NbAu6Zn (P4/mmm)

This crystal was built from TiPd6Zn (P4/mmm) by replacing Pd by Au, then replacing Ti by Nb.

The geometry is from PBEsol (our DFT code, 420 eV cutoff) under symmetry constraints. Values from the hybrid HSE06 (our DFT code), the machine-learned potential SevenNet-l3i5 and r2SCAN (VASP) follow a separate relaxation.

Computing times, on virtual CPUs of a shared AMD EPYC server
Method | k-points | One run
PBEsol (our DFT code) | 6×6×9 | 34 s on 1 CPU
MGGAC (VASP) | 6×6×9 | not given
r2SCAN (VASP) | 6×6×9 | not given
HSE06 (our DFT code) | 5×5×7 | 48 s on 4 CPUs
SevenNet-l3i5 | n/a | under 1 s on 1 CPU
One run is the wall time to compute the 8-atom cell from scratch, at fixed geometry with those k-points, plus any analysis of its bands, orbitals and charges, which differs between methods.

The cell's proportions changed by 59% as it relaxed. A machine-learned potential finds that this structure, once disturbed, distorts and gains at least 55 meV per atom. Relaxed with PBEsol (GPAW) in place of PBEsol (our DFT code), this cell has proportions that differ by 4%, so its geometry is uncertain. HSE06 tends to make a metal's bands too wide and its moments too large, so a GGA is often nearer to measurement. The density of states is a broadened average over interpolated bands, and can be 20% or more from the value at the Fermi level itself.

Property | PBEsol | HSE06 | SevenNet-l3i5 | r2SCAN
Formation energy (eV/atom) | −0.026 | −0.010 | −0.030 | −0.020
Volume per atom (Å³) | 16.85 | 17.37 | 18.00 | 17.37
Density of states at E_F (states/eV per atom) | 0.48 | 0.32 | n/a | 0.43
Highest phonon at Γ (cm⁻¹) | 162 | 160 | 138 | n/a

It has no band gap in PBEsol. It has none in HSE06 either.

At 0 K, PBEsol finds it unstable, with imaginary vibration at the zone centre (down to 40i cm⁻¹).

The crystal is tetragonal (P4/mmm). Its primitive cell in JSON:
{"lattice_angstrom": [[6.884, 0.0, 0.0], [0.0, 6.884, 0.0], [0.0, 0.0, 2.8447]], "species": ["Nb", "Zn", "Au", "Au", "Au", "Au", "Au", "Au"], "fractional": [[0.0, 0.0, 0.0], [0.5, 0.5, 0.0], [0.0, 0.5, 0.0], [0.5, 0.0, 0.0], [0.257, 0.257, 0.5], [0.743, 0.743, 0.5], [0.743, 0.257, 0.5], [0.257, 0.743, 0.5]]}